Relaxed structures: Al4SnO8

One point defect at a time was put into Al4SnO8: O vacancy (next to 3 Al); O vacancy (next to 1 Al); Al vacancy (4-fold site). The perfect cell has 26 atoms. Its lattice was held, and the atoms relaxed.

A neutral O vacancy (next to 3 Al) in Al4SnO8 (C2/m), 26-atom cell, relaxed in PBEsol:
25
Lattice="-6.0161 0 0 1.504 5.8352 0.0001 -1.504 0.73 -7.8676" pbc="T T T"
O -6.009 1.95 -7.173
O -3.015 1.951 -7.178
O -3.008 5.694 -6.025
O 0 5.714 -6.02
Al -3.01 2.654 -5.552
Al -6.014 2.651 -5.549
O -4.514 3.548 -5.317
O -1.502 3.543 -5.349
Al -4.515 5.387 -4.943
Al -1.501 5.373 -4.941
O -5.995 1.397 -4.25
O -3.028 1.394 -4.252
O -3.015 5.163 -3.599
O 0.006 5.202 -3.591
Al -4.511 1.116 -2.934
Al -1.503 1.209 -2.898
O -1.501 3.042 -2.545
Al -3.12 3.813 -2.33
Al 0.107 3.839 -2.344
O -5.989 0.957 -1.819
O -3.033 0.955 -1.82
O -3.018 4.608 -0.713
O 0.008 4.627 -0.724
Sn -6.014 0.001 -0.005
Sn -1.507 5.815 -0.012

A neutral O vacancy (next to 1 Al) in Al4SnO8 (C2/m), 26-atom cell, relaxed in PBEsol:
25
Lattice="-6.0161 0 0 1.504 5.8352 0.0001 -1.504 0.73 -7.8676" pbc="T T T"
O -3.005 1.863 -7.198
O -6.013 2.032 -7.179
O -3.026 5.688 -6.019
O 0.019 5.674 -6.027
Al -3.005 2.623 -5.594
Al -6.017 2.678 -5.546
O -4.492 3.539 -5.322
O -1.521 3.548 -5.324
Al -1.503 5.386 -4.968
Al -4.513 5.38 -4.938
O -6.022 1.41 -4.254
O -3.003 1.38 -4.274
O -3.016 5.21 -3.595
O 0.005 5.175 -3.605
Al -4.507 1.207 -2.928
Al -1.512 1.186 -2.92
O -4.487 3.048 -2.479
O -1.535 3.044 -2.475
Al -0.004 3.913 -2.314
Al -3.009 3.986 -2.296
O -6.015 0.888 -1.856
O -3.013 0.855 -1.86
O -0.001 4.582 -0.684
Sn -4.438 5.775 -0.037
Sn -1.57 5.777 -0.027

A neutral Al vacancy (4-fold site) in Al4SnO8 (C2/m), 26-atom cell, spin-polarized, relaxed in PBEsol:
25
Lattice="-6.0161 0 0 1.504 5.8352 0.0001 -1.504 0.73 -7.8676" pbc="T T T"
Sn -7.494 0.725 -7.814
O -6.024 2.026 -7.17
O -2.992 1.971 -7.151
O -3.022 5.683 -6.045
O -0.013 5.663 -6.008
Al -6.022 2.665 -5.524
Al -3.008 2.689 -5.517
O -4.522 3.546 -5.31
O -1.501 3.556 -5.312
Al -4.527 5.366 -4.938
Al -1.502 5.365 -4.938
O -6.059 1.343 -4.323
O -2.987 1.387 -4.289
O -3.008 5.265 -3.75
O 0.001 5.196 -3.592
Al -4.474 1.126 -2.975
Al -1.52 1.184 -2.998
O -4.726 2.851 -2.516
O -1.327 2.887 -2.494
Al -0.008 3.994 -2.274
O -5.994 0.837 -1.861
O -2.993 0.87 -1.881
O 0.008 4.682 -0.661
O -2.984 4.649 -0.593
Sn -3.016 0.076 -0.021
